Relaxed structures: Ti3S4Te2

In Ti3S4Te2, every Ti atom was replaced by Ge, Mo or Sn. Each began in the structure of Ti3S4Te2, and the atoms and the lattice relaxed within its symmetry.

Ti3S4Te2 (P-3m1), relaxed in r2SCAN+rVV10 (VASP):
{"group": "P-3m1", "cell": {"a": 3.522, "c": 18.409}, "sites": [["S", "2d", "1/3", "2/3", 0.5744], ["S", "2d", "1/3", "2/3", 0.9197], ["Te", "2d", "1/3", "2/3", 0.2517], ["Ti", "1b", 0, 0, 0.5], ["Ti", "2c", 0, 0, 0.1485]]}

Ge3S4Te2 (P-3m1), relaxed in r2SCAN+rVV10 (VASP):
{"group": "P-3m1", "cell": {"a": 3.474, "c": 19.045}, "sites": [["Ge", "1b", 0, 0, 0.5], ["Ge", "2c", 0, 0, 0.1466], ["S", "2d", "1/3", "2/3", 0.5721], ["S", "2d", "1/3", "2/3", 0.9232], ["Te", "2d", "1/3", "2/3", 0.2584]]}

Ge3S4Te2 (P-3m1), relaxed in rev-vdW-DF2 (VASP):
{"group": "P-3m1", "cell": {"a": 3.471, "c": 19.133}, "sites": [["Ge", "1b", 0, 0, 0.5], ["Ge", "2c", 0, 0, 0.145], ["S", "2d", "1/3", "2/3", 0.5735], ["S", "2d", "1/3", "2/3", 0.9257], ["Te", "2d", "1/3", "2/3", 0.2679]]}

Mo3S4Te2 (P-3m1), unstable to distortion according to a learned potential, relaxed in rev-vdW-DF2 (VASP):
{"group": "P-3m1", "cell": {"a": 3.292, "c": 19.206}, "sites": [["Mo", "1b", 0, 0, 0.5], ["Mo", "2c", 0, 0, 0.1479], ["S", "2d", "1/3", "2/3", 0.5795], ["S", "2d", "1/3", "2/3", 0.9288], ["Te", "2d", "1/3", "2/3", 0.2532]]}

Sn3S4Te2 (P-3m1), relaxed in r2SCAN+rVV10 (VASP):
{"group": "P-3m1", "cell": {"a": 3.796, "c": 18.799}, "sites": [["S", "2d", "1/3", "2/3", 0.5759], ["S", "2d", "1/3", "2/3", 0.9238], ["Sn", "1b", 0, 0, 0.5], ["Sn", "2c", 0, 0, 0.1523], ["Te", "2d", "1/3", "2/3", 0.2529]]}

Sn3S4Te2 (P-3m1), relaxed in rev-vdW-DF2 (VASP):
{"group": "P-3m1", "cell": {"a": 3.803, "c": 18.559}, "sites": [["S", "2d", "1/3", "2/3", 0.5786], ["S", "2d", "1/3", "2/3", 0.9278], ["Sn", "1b", 0, 0, 0.5], ["Sn", "2c", 0, 0, 0.1507], ["Te", "2d", "1/3", "2/3", 0.2564]]}

Sn3S4Te2 (P-3m1), held on the lattice of Ti3S4Te2, relaxed in r2SCAN+rVV10 (VASP):
{"group": "P-3m1", "cell": {"a": 3.522, "c": 18.41}, "sites": [["S", "2d", "1/3", "2/3", 0.5823], ["S", "2d", "1/3", "2/3", 0.9322], ["Sn", "1b", 0, 0, 0.5], ["Sn", "2c", 0, 0, 0.1495], ["Te", "2d", "1/3", "2/3", 0.2658]]}

Sn3S4Te2 (P-3m1), held on the lattice of Ti3S4Te2, relaxed in rev-vdW-DF2 (VASP):
{"group": "P-3m1", "cell": {"a": 3.496, "c": 18.215}, "sites": [["S", "2d", "1/3", "2/3", 0.586], ["S", "2d", "1/3", "2/3", 0.9366], ["Sn", "1b", 0, 0, 0.5], ["Sn", "2c", 0, 0, 0.1483], ["Te", "2d", "1/3", "2/3", 0.2723]]}
